Crystal record: In3Ga3As4P2 (P3m1)

In3Ga3As4P2 was modelled from In3Ga3As4Sb2 (P3m1; itself made from GaAs by substitution) by replacing Sb by P.

How was it computed?
Our DFT code relaxed the cell in r2SCAN, with our DFT code's soft PAW datasets, plane waves to 500 eV, Gaussian smearing of 0.1 eV. That geometry also served for the hybrid HSE06 (VASP).

Computing times, on virtual CPUs of a shared AMD EPYC server
Method | k-points | One run
r2SCAN (our DFT code) | 8×8×2 | 90 s on 1 CPU
r2SCAN+D3(BJ)-ATM+SOC (our DFT code) | 8×8×2 | 2.3 min on 2 CPUs
TASK (VASP) | 8×8×2 | not given
PBE0 (VASP) | 5×5×1 | not given
HSE06 (VASP) | 8×8×2 | not given
One run is the wall time to compute the 12-atom cell from scratch, at fixed geometry with those k-points, plus any analysis of its bands, orbitals and charges, which differs between methods. HSE06 (VASP) takes its exact exchange from every second k-point along each axis.

The formation energy's elemental references include orthorhombic P. For the thermal conductivity, force constants were fitted to randomly displaced supercells, with k-meshes of their own, for the phonons' Boltzmann equation with three-phonon, four-phonon and isotope scattering. The crystal is perfect, ordered and at its 0 K volume, and conduction and scattering by electrons are left out. With r2SCAN or PBEsol, half of about 90 measured crystals came within a fifth and nine in ten within a factor of 2, not counting the softest and most anharmonic, for which no value is given. Where a gap was too narrow for Born charges, long-range dipole forces are left out, which in tests changed a value by up to about 10%. A random alloy can conduct several times less than an ordered one, and tens of times less if its masses differ widely. A learned potential lacks long-range dipole forces, and is typically 10 to 25% from DFT.

Where are the atoms?
data_In3Ga3As4P2
_symmetry_space_group_name_H-M 'P3m1'
_symmetry_Int_Tables_number 156
_cell_length_a 4.112
_cell_length_b 4.112
_cell_length_c 20.249
_cell_angle_alpha 90
_cell_angle_beta 90
_cell_angle_gamma 120
loop_
_atom_site_label
_atom_site_fract_x
_atom_site_fract_y
_atom_site_fract_z
Ga1 0 0 0.9878
Ga2 0.3333 0.6667 0.6763
Ga3 0.6667 0.3333 0.8363
As1 0 0 0.1086
As2 0.3333 0.6667 0.2874
As3 0 0 0.6377
As4 0.3333 0.6667 0.7976
In1 0.3333 0.6667 0.158
In2 0.6667 0.3333 0.3372
In3 0 0 0.5071
P1 0.6667 0.3333 0.4629
P2 0.6667 0.3333 0.9532

What is known of its stability?
At 0 K, r2SCAN finds no imaginary vibration at the zone centre.

What does the calculation predict?
Property | r2SCAN | HSE06
Band gap (eV) | 0.33 | 0.74
Formation energy (eV/atom) | −0.393 | n/a
Volume per atom (Å³) | 24.70 | n/a
Mean lattice thermal conductivity at 300 K (W/(m K)) | 16.0 | n/a

In r2SCAN the valence edge is mainly As p; the conduction edge is mainly Ga s and P s. PBE0 typically makes a semiconductor's gap 0.5 eV too wide. The hybrid PBE0 in the program VASP disagrees on the band gap, giving 1.31 eV. Local-orbital vdW-DF-cx in the program SIESTA disagrees on the band gap, giving 0.00 eV.